Orthorhombic Co7Zn5B3 from first principles

The starting structure is that of Rh7Zn5B3 (Pmma), with Rh replaced by Co.

Method
VASP relaxed the atoms and the lattice in PBE, with PBE PAW potentials (B, Co, Zn), a 520 eV cutoff, Gaussian smearing of 0.1 eV and 3×10×3 k-points along the computed cell's own vectors. The spins are collinear and spin–orbit coupling is left out, so no moment has an orbital part. An atom's moment is the part within a sphere round it, so the atoms' moments needn't add up to the cell's.

Computing times, on virtual CPUs of a shared server
Method | k-points | Work | Runs | Total CPU time
PBE (VASP) | 3×10×3 | 1 cell of 30 atoms, relaxed | 4 | 8.7 h
A total includes any relaxation, mostly from another method's geometry, and further runs for band edges, spin states, other properties or references, whose cells and meshes can differ.

The PBE formation energy is against the pure elements, each relaxed by the same method, and has no fitted corrections. In a test on known compounds, such values lay typically 0.05 eV per atom from measured enthalpies, and over 0.18 in one case of ten. It doesn't show whether the crystal is stable against other compounds.

Structure
The crystal is orthorhombic, Pmma (No. 51), with a = 10.626 Å, b = 2.691 Å, c = 10.957 Å. These and the sites are of the conventional cell, and the computed one has 30 atoms.

Element | Site | Position | Spin moment in PBE (μB)
B | 2f | 3/4, 1/2, 0.0309 | 0.00
B | 4j | 0.1125, 1/2, 0.4062 | 0.00
Co | 2c | 0, 0, 1/2 | 0.00
Co | 2e | 3/4, 0, 0.1716 | 0.00
Co | 2e | 1/4, 0, 0.4608 | 0.00
Co | 4i | 0.1331, 0, 0.0489 | 0.00
Co | 4i | 0.0671, 0, 0.2816 | 0.00
Zn | 2f | 1/4, 1/2, 0.2123 | 0.00
Zn | 4j | 0.5496, 1/2, 0.1249 | 0.00
Zn | 4j | 0.1319, 1/2, 0.6494 | 0.00

Results
Property | Method and value
Net spin moment of the 30-atom cell | PBE gives 0.00 μB
Formation energy | PBE gives −0.168 eV/atom
Volume | PBE gives 10.45 Å³ per atom

In PBE the state given has no atom with a moment of 0.1 μB or more, and no gap or one of under 0.1 eV. Its spins started with sizes of 2.5 μB on Co. The crystal was first relaxed from a start with parallel spins, and two other patterns of signs were then tried at that geometry. Both ended with much the same moments as the first. An order that wasn't tried may lie lower. The relaxation kept the symmetry of the atoms and their starting spins. Any distortions of under 0.02 Å were then averaged out.